Relaxed structures: Rh

Films of Rh with (111) faces were cut to different thicknesses. Each has the bulk's composition, and bare surfaces. The in-plane lattice was held at the bulk's, and all atoms relaxed.

The (111) surface of Rh (Fm-3m), 6.6 Å film, relaxed in PBEsol (Quantum ESPRESSO):
3
Lattice="2.6749 0 0 -1.3375 2.3166 0 0 0 17.3783" pbc="T T F"
Rh 0 1.544 6.56
Rh 1.337 0.772 8.689
Rh 0 0 10.818

The (111) surface of Rh (Fm-3m), 10.9 Å film, relaxed in PBEsol (Quantum ESPRESSO):
5
Lattice="2.6749 0 0 -1.3375 2.3166 0 0 0 21.7567" pbc="T T F"
Rh 0 1.544 6.553
Rh 1.337 0.772 8.699
Rh 0 0 10.878
Rh 0 1.544 13.058
Rh 1.337 0.772 15.203

The (111) surface of Rh (Fm-3m), 15.3 Å film, relaxed in PBEsol (Quantum ESPRESSO):
7
Lattice="2.6749 0 0 -1.3375 2.3166 0 0 0 26.135" pbc="T T F"
Rh 0 1.544 6.565
Rh 1.337 0.772 8.707
Rh 0 0 10.873
Rh 0 1.544 13.068
Rh 1.337 0.772 15.262
Rh 0 0 17.428
Rh 0 1.544 19.57

The (111) surface of Rh (Fm-3m), 19.7 Å film, relaxed in PBEsol (Quantum ESPRESSO):
9
Lattice="2.6749 0 0 -1.3375 2.3166 0 0 0 30.5134" pbc="T T F"
Rh 0 1.544 6.565
Rh 1.337 0.772 8.709
Rh 0 0 10.878
Rh 0 1.544 13.071
Rh 1.337 0.772 15.257
Rh 0 0 17.443
Rh 0 1.544 19.635
Rh 1.337 0.772 21.804
Rh 0 0 23.948
